Relaxed structures: SrH4N2

Films of SrH4N2 with (110) faces were cut to different thicknesses. Each has the bulk's composition, and bare surfaces. The in-plane lattice was held at the bulk's, and all atoms relaxed.

The (110) surface of SrH4N2 (I41/amd), 5.8 Å film, relaxed in HSE06 (VASP):
21
Lattice="6.7736 -0.0273 0 -2.3201 6.3639 0 0 0 17.9869" pbc="T T F"
H 4.731 2.195 6.191
H -0.278 4.142 6.191
H 3.964 1.077 7.034
N 4.858 1.562 6.979
N -0.405 4.774 6.979
H 0.489 5.26 7.034
Sr 0 0 7.283
H 1.958 1.669 8.415
H 2.496 4.667 8.415
N 1.117 1.581 8.993
Sr -1.16 3.182 8.993
N 3.336 4.755 8.993
H 1.319 0.761 9.572
H 3.134 5.576 9.572
Sr 2.227 3.168 10.704
H 4.217 0.899 10.953
N 4.371 1.905 11.008
N 0.082 4.432 11.008
H 0.237 5.438 10.953
H 5.009 1.999 11.795
H -0.556 4.337 11.795

The (110) surface of SrH4N2 (I41/amd), 5.8 Å film, relaxed in PBEsol (VASP):
21
Lattice="6.67 0 0 -2.2593 6.2757 0 0 0 17.9869" pbc="T T F"
H 4.591 2.217 6.217
H -0.181 4.058 6.217
N 4.751 1.573 7.004
N -0.341 4.702 7.004
H 3.861 1.056 7.068
H 0.549 5.22 7.068
Sr 0 0 7.29
H 1.976 1.649 8.413
H 2.435 4.626 8.413
N 1.121 1.556 8.993
Sr -1.13 3.138 8.993
N 3.289 4.72 8.993
H 1.323 0.72 9.574
H 3.088 5.556 9.574
Sr 2.205 3.138 10.697
H 4.15 0.853 10.919
H 0.261 5.423 10.919
N 4.335 1.866 10.983
N 0.075 4.41 10.983
H 4.996 1.933 11.77
H -0.585 4.342 11.77

The (110) surface of SrH4N2 (I41/amd), 5.8 Å film, relaxed in r2SCAN (VASP):
21
Lattice="6.7396 -0.0235 0 -2.305 6.3332 0 0 0 17.9869" pbc="T T F"
H 4.631 2.212 6.222
H -0.197 4.098 6.222
N 4.804 1.563 6.992
N -0.369 4.747 6.992
H 3.922 1.049 7.06
H 0.512 5.261 7.06
Sr 0 0 7.265
H 1.97 1.662 8.422
H 2.465 4.648 8.422
N 1.12 1.569 8.993
Sr -1.152 3.167 8.993
N 3.315 4.74 8.993
H 1.321 0.738 9.565
H 3.114 5.571 9.565
Sr 2.217 3.155 10.722
H 4.181 0.867 10.927
H 0.254 5.442 10.927
N 4.366 1.871 10.995
N 0.069 4.439 10.995
H 5.035 1.928 11.765
H -0.6 4.381 11.765

The (110) surface of SrH4N2 (I41/amd), 7.7 Å film, relaxed in HSE06 (VASP):
28
Lattice="6.7736 -0.0273 0 -2.3201 6.3639 0 0 0 19.9046" pbc="T T F"
H 4.753 2.156 6.118
H -0.299 4.18 6.118
N 4.857 1.548 6.928
N -0.403 4.789 6.928
H 3.952 1.082 6.984
H 0.501 5.254 6.984
Sr 0 0 7.308
H 1.911 1.717 8.619
H 2.543 4.62 8.619
Sr -1.16 3.182 8.863
N 0.992 1.617 9.057
N 3.461 4.72 9.057
H 1.129 0.891 9.763
H 3.325 5.445 9.763
H 4.515 0.878 10.142
H -0.062 5.459 10.142
N 4.379 1.603 10.848
N 0.074 4.733 10.848
Sr 2.227 3.168 11.042
H 5.297 1.703 11.286
H -0.844 4.633 11.286
Sr 3.387 -0.014 12.597
H 0.565 1.096 12.92
H 3.888 5.241 12.92
N 1.47 1.561 12.976
N 2.984 4.775 12.976
H 1.366 2.17 13.786
H 3.088 4.167 13.786

The (110) surface of SrH4N2 (I41/amd), 7.7 Å film, relaxed in PBEsol (VASP):
28
Lattice="6.67 0 0 -2.2593 6.2757 0 0 0 19.9046" pbc="T T F"
H 4.602 2.174 6.162
H -0.191 4.102 6.162
H 3.845 1.062 7.049
N 4.746 1.557 6.973
N -0.335 4.718 6.973
H 0.566 5.214 7.049
Sr 0 0 7.321
H 1.931 1.679 8.627
H 2.479 4.597 8.627
Sr -1.13 3.138 8.887
N 1.001 1.578 9.067
N 3.41 4.697 9.067
H 1.139 0.85 9.789
H 3.272 5.426 9.789
H 4.474 0.85 10.116
H -0.063 5.426 10.116
N 4.336 1.578 10.837
N 0.075 4.697 10.837
Sr 2.205 3.138 11.017
H 5.266 1.679 11.278
H -0.856 4.597 11.278
Sr 3.335 0 12.584
H 0.51 1.062 12.855
N 1.411 1.557 12.931
N 3 4.718 12.931
H 3.901 5.214 12.855
H 1.267 2.174 13.743
H 3.144 4.102 13.743

The (110) surface of SrH4N2 (I41/amd), 7.7 Å film, relaxed in r2SCAN (VASP):
28
Lattice="6.7396 -0.0235 0 -2.305 6.3332 0 0 0 19.9046" pbc="T T F"
H 4.636 2.162 6.161
H -0.201 4.148 6.161
H 3.901 1.052 7.044
N 4.793 1.545 6.959
N -0.359 4.765 6.959
H 0.534 5.257 7.044
Sr 0 0 7.289
H 1.927 1.671 8.633
H 2.507 4.639 8.633
Sr -1.152 3.167 8.887
N 0.997 1.591 9.062
N 3.437 4.719 9.062
H 1.118 0.863 9.774
H 3.317 5.447 9.774
H 4.487 0.851 10.13
H -0.053 5.459 10.13
N 4.367 1.579 10.843
N 0.067 4.73 10.843
Sr 2.217 3.155 11.017
H 5.297 1.659 11.271
H -0.862 4.651 11.271
Sr 3.37 -0.012 12.616
H 0.531 1.064 12.861
N 1.424 1.556 12.945
N 3.011 4.753 12.945
H 3.903 5.246 12.861
H 1.266 2.174 13.744
H 3.169 4.136 13.744

The (110) surface of SrH4N2 (I41/amd), 9.6 Å film, relaxed in HSE06 (VASP):
35
Lattice="6.7736 -0.0273 0 -2.3201 6.3639 0 0 0 21.8223" pbc="T T F"
H 4.731 2.172 6.146
H -0.278 4.165 6.146
N 4.852 1.553 6.946
N -0.399 4.783 6.946
H 3.952 1.081 7.013
H 0.502 5.256 7.013
Sr 0 0 7.28
H 1.904 1.772 8.488
H 2.55 4.564 8.488
Sr -1.16 3.182 8.9
N 1.031 1.624 9.001
N 3.423 4.713 9.001
H 1.257 0.863 9.644
H 3.197 5.473 9.644
H 4.527 0.844 10.349
H -0.074 5.492 10.349
N 4.349 1.677 10.911
Sr 2.227 3.168 10.911
N 0.105 4.66 10.911
H 5.193 1.791 11.473
H -0.739 4.545 11.473
H 0.386 1.475 12.178
H 4.067 4.862 12.178
N 1.179 1.52 12.822
N 3.275 4.817 12.822
Sr 3.387 -0.014 12.922
H 1.023 2.391 13.334
H 3.431 3.945 13.334
Sr 0 0 14.543
H 4.775 2.252 14.809
H -0.322 4.084 14.809
N 4.636 1.245 14.877
N -0.182 5.092 14.877
H 4.013 1.15 15.676
H 0.441 5.187 15.676

The (110) surface of SrH4N2 (I41/amd), 9.6 Å film, relaxed in PBEsol (VASP):
35
Lattice="6.67 0 0 -2.2593 6.2757 0 0 0 21.8223" pbc="T T F"
H 4.582 2.188 6.185
H -0.171 4.088 6.185
N 4.743 1.563 6.987
N -0.333 4.713 6.987
H 3.849 1.057 7.072
H 0.562 5.219 7.072
Sr 0 0 7.293
H 1.929 1.722 8.514
H 2.482 4.554 8.514
Sr -1.13 3.138 8.923
N 1.034 1.586 9.018
N 3.376 4.69 9.018
H 1.243 0.82 9.682
H 3.168 5.456 9.682
H 4.494 0.821 10.335
H -0.083 5.455 10.335
N 4.31 1.659 10.911
Sr 2.205 3.138 10.911
N 0.101 4.617 10.911
H 5.161 1.769 11.487
H -0.75 4.506 11.487
H 0.35 1.447 12.141
H 4.061 4.828 12.141
N 1.142 1.51 12.804
N 3.269 4.765 12.804
Sr 3.335 0 12.899
H 0.967 2.398 13.309
H 3.444 3.877 13.309
Sr 0 0 14.529
N 4.547 1.283 14.835
H 4.72 2.296 14.75
H -0.31 3.979 14.75
N -0.136 4.992 14.835
H 3.904 1.224 15.637
H 0.506 5.052 15.637

The (110) surface of SrH4N2 (I41/amd), 9.6 Å film, relaxed in r2SCAN (VASP):
35
Lattice="6.7396 -0.0235 0 -2.305 6.3332 0 0 0 21.8223" pbc="T T F"
H 4.625 2.184 6.175
H -0.191 4.126 6.175
H 3.906 1.054 7.045
N 4.794 1.553 6.96
N -0.36 4.756 6.96
H 0.528 5.256 7.045
Sr 0 0 7.251
H 1.922 1.722 8.51
H 2.513 4.587 8.51
Sr -1.152 3.167 8.912
N 1.029 1.6 9.004
N 3.405 4.71 9.004
H 1.226 0.834 9.658
H 3.208 5.475 9.658
H 4.524 0.83 10.344
H -0.089 5.48 10.344
N 4.34 1.663 10.911
Sr 2.217 3.155 10.911
N 0.095 4.647 10.911
H 5.186 1.772 11.478
H -0.752 4.538 11.478
H 0.37 1.436 12.164
H 4.065 4.873 12.164
N 1.156 1.51 12.819
N 3.278 4.799 12.819
Sr 3.37 -0.012 12.91
H 0.97 2.392 13.312
H 3.465 3.918 13.312
Sr 0 0 14.571
H 4.767 2.277 14.777
H -0.332 4.032 14.777
N 4.597 1.273 14.862
N -0.162 5.037 14.862
H 3.946 1.218 15.648
H 0.488 5.092 15.648
